Relaxed structures: BaHfPt2

In BaHfPt2, every Ba atom was replaced by Ca, Sr, La or Eu. Each began in the structure of BaHfPt2, and the atoms and the lattice relaxed within its symmetry.

CaHfPt2 (Amm2), held on the lattice of BaHfPt2, relaxed in LDA (VASP):
{"group": "Amm2", "cell": {"a": 4.161, "b": 3.618, "c": 13.013}, "sites": [["Ca", "2b", 0.5, 0, 0.1526], ["Hf", "2a", 0, 0, 0.9007], ["Pt", "2a", 0, 0, 0.5477], ["Pt", "2b", 0.5, 0, 0.3989]]}
